Relaxed structures: Ag4PdNiSn2

Biaxial strain was applied to Ag4PdNiSn2 in the (001) plane. Positive strain is tensile. Indices refer to the conventional cell of the ordered crystal (Pm). The atoms and the rest of the lattice relaxed, so that the only stress is the imposed one.

Ag4PdNiSn2 (Pm), relaxed in PBEsol (Quantum ESPRESSO):
{"group": "Pm", "cell": {"a": 5.041, "b": 4.584, "c": 5.756, "beta": 90.95}, "sites": [["Ag", "1a", 0.1522, 0, 0.2557], ["Ag", "1b", 0.326, 0.5, 0.0099], ["Ag", "1b", 0.8286, 0.5, 0.2485], ["Ag", "1b", 0.8579, 0.5, 0.7464], ["Ni", "1a", 0.178, 0, 0.7465], ["Pd", "1a", 0.6534, 0, 0.4987], ["Sn", "1a", 0.6666, 0, 0.9743], ["Sn", "1b", 0.3374, 0.5, 0.5199]]}

Ag4PdNiSn2 (Pm), -2% biaxial strain in the (001) plane, relaxed in PBEsol (Quantum ESPRESSO):
{"group": "Pm", "cell": {"a": 4.94, "b": 4.492, "c": 5.94, "beta": 90.57}, "sites": [["Ag", "1a", 0.1611, 0, 0.2571], ["Ag", "1b", 0.3212, 0.5, 0.0037], ["Ag", "1b", 0.8224, 0.5, 0.2489], ["Ag", "1b", 0.8523, 0.5, 0.746], ["Ni", "1a", 0.1778, 0, 0.7447], ["Pd", "1a", 0.6598, 0, 0.5059], ["Sn", "1a", 0.6733, 0, 0.9745], ["Sn", "1b", 0.332, 0.5, 0.5192]]}

Ag4PdNiSn2 (Pm), -1% biaxial strain in the (001) plane, relaxed in PBEsol (Quantum ESPRESSO):
{"group": "Pm", "cell": {"a": 4.991, "b": 4.538, "c": 5.842, "beta": 90.8}, "sites": [["Ag", "1a", 0.1564, 0, 0.2561], ["Ag", "1b", 0.3238, 0.5, 0.0068], ["Ag", "1b", 0.8257, 0.5, 0.2487], ["Ag", "1b", 0.8553, 0.5, 0.7464], ["Ni", "1a", 0.1777, 0, 0.7455], ["Pd", "1a", 0.6567, 0, 0.5024], ["Sn", "1a", 0.6694, 0, 0.9746], ["Sn", "1b", 0.3349, 0.5, 0.5195]]}

Ag4PdNiSn2 (Pm), +1% biaxial strain in the (001) plane, relaxed in PBEsol (Quantum ESPRESSO):
{"group": "Pm", "cell": {"a": 5.092, "b": 4.629, "c": 5.683, "beta": 90.93}, "sites": [["Ag", "1a", 0.1486, 0, 0.2567], ["Ag", "1b", 0.3273, 0.5, 0.0124], ["Ag", "1b", 0.8309, 0.5, 0.2473], ["Ag", "1b", 0.8602, 0.5, 0.7454], ["Ni", "1a", 0.1785, 0, 0.7488], ["Pd", "1a", 0.6498, 0, 0.4949], ["Sn", "1a", 0.6648, 0, 0.9739], ["Sn", "1b", 0.34, 0.5, 0.5205]]}

Ag4PdNiSn2 (Pm), +2% biaxial strain in the (001) plane, relaxed in PBEsol (Quantum ESPRESSO):
{"group": "Pm", "cell": {"a": 5.142, "b": 4.675, "c": 5.623, "beta": 90.91}, "sites": [["Ag", "1a", 0.1453, 0, 0.2579], ["Ag", "1b", 0.3277, 0.5, 0.0148], ["Ag", "1b", 0.8322, 0.5, 0.2462], ["Ag", "1b", 0.8623, 0.5, 0.7443], ["Ni", "1a", 0.1799, 0, 0.7511], ["Pd", "1a", 0.6464, 0, 0.4913], ["Sn", "1a", 0.664, 0, 0.9732], ["Sn", "1b", 0.3423, 0.5, 0.5212]]}

Ag4PdNiSn2 (Pm), +2% biaxial strain in the (001) plane, other dimensions held, relaxed in PBEsol (Quantum ESPRESSO):
{"group": "Pm", "cell": {"a": 5.142, "b": 4.675, "c": 5.756, "beta": 90.97}, "sites": [["Ag", "1a", 0.1468, 0, 0.2584], ["Ag", "1b", 0.3245, 0.5, 0.0133], ["Ag", "1b", 0.8289, 0.5, 0.2465], ["Ag", "1b", 0.8622, 0.5, 0.7439], ["Ni", "1a", 0.182, 0, 0.7486], ["Pd", "1a", 0.6492, 0, 0.4959], ["Sn", "1a", 0.6647, 0, 0.9722], ["Sn", "1b", 0.3418, 0.5, 0.5212]]}
